Ta2W3Ti4 (P-3m1)

This crystal was built from Ta2W3Mo4 (P-3m1) by replacing Mo by Ti.

Method
Our DFT code relaxed the cell in r2SCAN, with our DFT code's soft PAW datasets, plane waves to 500 eV, Gaussian smearing of 0.1 eV. That geometry also served for the hybrid HSE06 (our DFT code). A copy was also relaxed with PBEsol (our DFT code) and the machine-learned potential MACE-MPA-0.

Computing times, on virtual CPUs of a shared Intel Xeon server
Method | k-points | One run
r2SCAN (our DFT code) | 8×8×4 | 73 s on 1 CPU
PBEsol (our DFT code) | 8×8×4 | 29 s on 1 CPU
LAK (VASP) | 8×8×4 | not given
HSE06 (our DFT code) | 8×8×4 | 75 s on 6 CPUs
HISS (our DFT code) | 8×8×4 | 89 s on 6 CPUs
MACE-MPA-0 | n/a | under 1 s on 1 CPU
PBEsol+DMFT (w2dynamics) | 8×8×4 | not given
One run is the wall time to compute the 9-atom cell from scratch, at fixed geometry with those k-points, plus any analysis of its bands, orbitals and charges, which differs between methods. DMFT's k-points and times are for primitive cells, which can have fewer atoms, and one run covers its bands and all the iterations of its loop.

In a related crystal, the density of states at E_F still moved on a denser k-mesh. HSE06 tends to make a metal's bands too wide and its moments too large, so a GGA is often nearer to measurement. The density of states is a broadened average over interpolated bands, and can be 20% or more from the value at the Fermi level itself.

Properties
Property | r2SCAN | HSE06 | PBEsol | MACE-MPA-0
Formation energy (eV/atom) | 0.077 | n/a | 0.048 | 0.044
Volume per atom (Å³) | 16.54 | n/a | 16.12 | 16.56
Bulk modulus (GPa) | n/a | n/a | n/a | 149
Density of states at E_F (states/eV per atom) | 1.54 | 1.22 | 1.65 | n/a

It has no band gap in r2SCAN, and the states at the Fermi level are mainly Ti d and Ta d. It has none in HSE06 or HISS either. Dynamical mean-field theory (PBEsol+DMFT in w2dynamics; U = 3.7 eV and J = 0.57 eV on Ti d) describes the paramagnet at 600 K. Such results depend on U and J. The paramagnet is a Fermi liquid. It has a mass enhancement of 1.1 and no large unscreened d moment.

Stability
At 0 K, PBEsol finds an imaginary vibration in a supercell of 288 atoms, which may only come from too few k-points. In r2SCAN it is unstable against its elements.

Structure
data_Ta2W3Ti4
_symmetry_space_group_name_H-M 'P-3m1'
_symmetry_Int_Tables_number 164
_cell_length_a 4.598
_cell_length_b 4.598
_cell_length_c 8.134
_cell_angle_alpha 90
_cell_angle_beta 90
_cell_angle_gamma 120
loop_
_atom_site_label
_atom_site_fract_x
_atom_site_fract_y
_atom_site_fract_z
Ti1 0 0 0.3275
Ti2 0.6667 0.3333 0.1147
Ta1 0.3333 0.6667 0.2259
W1 0 0 0
W2 0.6667 0.3333 0.4504